Computed properties of Sc2SbFeO6 (Cm)

Sc2SbFeO6 was built from Sc2BiFeO6 (Cm; itself made from BiFeO3 by substitution) by replacing Bi by Sb.

PBEsol: plane-wave DFT (GPAW), gave the structure
B3LYP: hybrid DFT (VASP), at the PBEsol geometry
PET-OMat-S: machine-learned potential, relaxed for itself
LDA: plane-wave DFT (VASP), at the PBEsol geometry

Computing times, on virtual CPUs of a shared server
Method | k-points | One run
PBEsol (GPAW) | 7×7×5 | 8.9 min on 8 CPUs
LDA (VASP) | 7×7×5 | not given
B3LYP (VASP) | 3×3×2 | not given
PET-OMat-S | n/a | under 1 s on 1 CPU
One run is the wall time to compute the 10-atom cell from scratch, at fixed geometry with those k-points, plus any analysis of its bands, orbitals and charges, which differs between methods.

The spins were started parallel, and another order may lie lower.

The crystal is monoclinic (Cm). Its primitive cell in POSCAR format:
Sc2SbFeO6
1.0
-5.0257 -0.0892 -0.0173
-1.5574 4.7791 -0.0173
-0.0405 0.0289 -6.6218
O Sc Fe Sb
6 2 1 1
Direct
0.1561 0.6174 0.4824
0.6174 0.1561 0.4824
0.1425 0.1425 0.2331
0.1477 0.5989 0.9603
0.5989 0.1477 0.9603
0.1196 0.1196 0.7162
0.0042 0.0042 0.977
0.3608 0.3608 0.7193
0.0022 0.0022 0.4745
0.3963 0.3963 0.2218

Fe has 4 O at 1.86 to 1.95 Å; Sb has 5 O at 2.05 to 2.21 Å.

Property | Method and value
Band gap (eV) | PBEsol gives 0.60, B3LYP gives 2.48, LDA gives 0.41
Formation energy (eV/atom) | PBEsol gives −2.257
Spin moment per atom (μB) | PBEsol gives 0.50, B3LYP gives 0.50, LDA gives 0.50
Volume per atom (Å³) | PBEsol gives 16.00, PET-OMat-S gives 16.60
Bulk modulus (GPa) | PET-OMat-S gives 54

In PBEsol the conduction edge is mainly Fe d.

At 0 K, PET-OMat-S finds no imaginary vibration in a supercell of 80 atoms.